Relaxed structures: ZnS

In ZnS, a fraction x of the Zn atoms was replaced by Hg. Every composition used one cell of 16 atoms with 8 of these sites, and the atoms and the lattice relaxed.

Zn3HgS4 (P63mc), relaxed in r2SCAN (VASP):
{"group": "P6_3mc", "cell": {"a": 7.782, "c": 6.412}, "sites": [["Hg", "2b", "1/3", "2/3", 0.5093], ["S", "2b", "1/3", "2/3", 0.905], ["S", "6c", 0.1576, 0.3152, 0.3631], ["Zn", "6c", 0.1639, 0.3277, 0.9985]]}

Zn3HgS4 (P63mc), relaxed in PBEsol (VASP):
{"group": "P6_3mc", "cell": {"a": 7.739, "c": 6.368}, "sites": [["Hg", "2b", "1/3", "2/3", 0.4915], ["S", "2b", "1/3", "2/3", 0.0957], ["S", "6c", 0.1578, 0.3156, 0.6363], ["Zn", "6c", 0.164, 0.328, 0.0016]]}

ZnHgS2 (Pmc21), relaxed in PBEsol (VASP):
{"group": "Pmc2_1", "cell": {"a": 3.932, "b": 6.904, "c": 6.521}, "sites": [["Hg", "2b", 0.5, 0.1725, 0.4946], ["S", "2a", 0, 0.3554, 0.6467], ["S", "2b", 0.5, 0.181, 0.1061], ["Zn", "2a", 0, 0.3379, 0.003]]}

ZnHg3S4 (P63mc), relaxed in PBEsol (VASP):
{"group": "P6_3mc", "cell": {"a": 8.115, "c": 6.669}, "sites": [["Hg", "6c", 0.1693, 0.3385, 0.9975], ["S", "2b", "1/3", "2/3", 0.1557], ["S", "6c", 0.1758, 0.3516, 0.6161], ["Zn", "2b", "1/3", "2/3", 0.5045]]}
